Relaxed structures: LaYAl2O6

A uniaxial stress strained LaYAl2O6 along [0001]. Positive strain is tensile. The atoms and the rest of the lattice relaxed, so that the only stress is the imposed one.

LaYAl2O6 (R32), -2% uniaxial strain along [0001], relaxed in PBE (VASP):
{"group": "R32", "cell": {"a": 5.382, "c": 12.74}, "sites": [["Al", "6c", 0, 0, 0.2497], ["La", "3b", 0, 0, 0.5], ["O", "9d", 0, 0.4268, 0], ["O", "9e", 0, 0.5524, 0.5], ["Y", "3a", 0, 0, 0]]}

LaYAl2O6 (R32), -3% uniaxial strain along [0001], relaxed in PBE (VASP):
{"group": "R32", "cell": {"a": 5.393, "c": 12.61}, "sites": [["Al", "6c", 0, 0, 0.2497], ["La", "3b", 0, 0, 0.5], ["O", "9d", 0, 0.4266, 0], ["O", "9e", 0, 0.5531, 0.5], ["Y", "3a", 0, 0, 0]]}

LaYAl2O6 (R32), -3% uniaxial strain along [0001], other dimensions held, relaxed in PBE (VASP):
{"group": "R32", "cell": {"a": 5.362, "c": 12.61}, "sites": [["Al", "6c", 0, 0, 0.2497], ["La", "3b", 0, 0, 0.5], ["O", "9d", 0, 0.4277, 0], ["O", "9e", 0, 0.5518, 0.5], ["Y", "3a", 0, 0, 0]]}
